Relaxed structures: Pt4Ge3Si3

Shear strain was applied to Pt4Ge3Si3 between [100] and [001]. The strain is the decrease of the right angle between them, in hundredths of a radian. Indices refer to the conventional cell of the ordered crystal (Pm). Only the atoms relaxed in the strained cells.

Pt4Ge3Si3 (Pm), +2.25% shear strain between [100] and [001], relaxed in PBEsol (GPAW):
{"group": "Pm", "cell": {"a": 6.141, "b": 3.357, "c": 16.088, "beta": 91.23}, "sites": [["Ge", "1a", 0.0599, 0, 0.4265], ["Ge", "1a", 0.4077, 0, 0.617], ["Ge", "1b", 0.5533, 0.5, 0.0715], ["Ge", "1b", 0.5992, 0.5, 0.3821], ["Ge", "1b", 0.6564, 0.5, 0.7727], ["Ge", "1b", 0.9482, 0.5, 0.5716], ["Pt", "1a", 0.6958, 0, 0.4933], ["Pt", "1a", 0.7154, 0, 0.1729], ["Pt", "1a", 0.7985, 0, 0.6723], ["Pt", "1a", 0.8009, 0, 0.9907], ["Pt", "1b", 0.1849, 0.5, 0.0075], ["Pt", "1b", 0.2137, 0.5, 0.322], ["Pt", "1b", 0.2809, 0.5, 0.833], ["Pt", "1b", 0.3102, 0.5, 0.5048], ["Si", "1a", 0.086, 0, 0.1127], ["Si", "1a", 0.1537, 0, 0.7351], ["Si", "1a", 0.3424, 0, 0.227], ["Si", "1a", 0.4324, 0, 0.9321], ["Si", "1b", 0.8512, 0.5, 0.2658], ["Si", "1b", 0.9095, 0.5, 0.8893]]}

Pt4Ge3Si3 (Pm), +4.5% shear strain between [100] and [001], relaxed in PBEsol (GPAW):
{"group": "Pm", "cell": {"a": 6.142, "b": 3.357, "c": 16.091, "beta": 92.52}, "sites": [["Ge", "1a", 0.0584, 0, 0.4261], ["Ge", "1a", 0.4055, 0, 0.6171], ["Ge", "1b", 0.5561, 0.5, 0.0709], ["Ge", "1b", 0.6012, 0.5, 0.382], ["Ge", "1b", 0.6537, 0.5, 0.7716], ["Ge", "1b", 0.9493, 0.5, 0.5721], ["Pt", "1a", 0.6961, 0, 0.4931], ["Pt", "1a", 0.7154, 0, 0.1733], ["Pt", "1a", 0.7967, 0, 0.6719], ["Pt", "1a", 0.8017, 0, 0.9906], ["Pt", "1b", 0.1849, 0.5, 0.0075], ["Pt", "1b", 0.2157, 0.5, 0.3224], ["Pt", "1b", 0.2804, 0.5, 0.8329], ["Pt", "1b", 0.3095, 0.5, 0.505], ["Si", "1a", 0.0859, 0, 0.1127], ["Si", "1a", 0.1542, 0, 0.7343], ["Si", "1a", 0.3445, 0, 0.2279], ["Si", "1a", 0.4308, 0, 0.9325], ["Si", "1b", 0.8507, 0.5, 0.2668], ["Si", "1b", 0.9092, 0.5, 0.8891]]}

Pt4Ge3Si3 (Pm), +6.75% shear strain between [100] and [001], relaxed in PBEsol (GPAW):
{"group": "Pm", "cell": {"a": 6.144, "b": 3.357, "c": 16.096, "beta": 93.8}, "sites": [["Ge", "1a", 0.0574, 0, 0.4257], ["Ge", "1a", 0.4024, 0, 0.6175], ["Ge", "1b", 0.5592, 0.5, 0.0703], ["Ge", "1b", 0.6042, 0.5, 0.3818], ["Ge", "1b", 0.6505, 0.5, 0.7705], ["Ge", "1b", 0.9501, 0.5, 0.5726], ["Pt", "1a", 0.6965, 0, 0.4928], ["Pt", "1a", 0.7159, 0, 0.1738], ["Pt", "1a", 0.7943, 0, 0.6714], ["Pt", "1a", 0.8023, 0, 0.9904], ["Pt", "1b", 0.1849, 0.5, 0.0076], ["Pt", "1b", 0.2183, 0.5, 0.3227], ["Pt", "1b", 0.2793, 0.5, 0.8328], ["Pt", "1b", 0.3088, 0.5, 0.5053], ["Si", "1a", 0.0863, 0, 0.1127], ["Si", "1a", 0.1541, 0, 0.7337], ["Si", "1a", 0.3472, 0, 0.2289], ["Si", "1a", 0.4289, 0, 0.933], ["Si", "1b", 0.8509, 0.5, 0.2677], ["Si", "1b", 0.9085, 0.5, 0.8889]]}
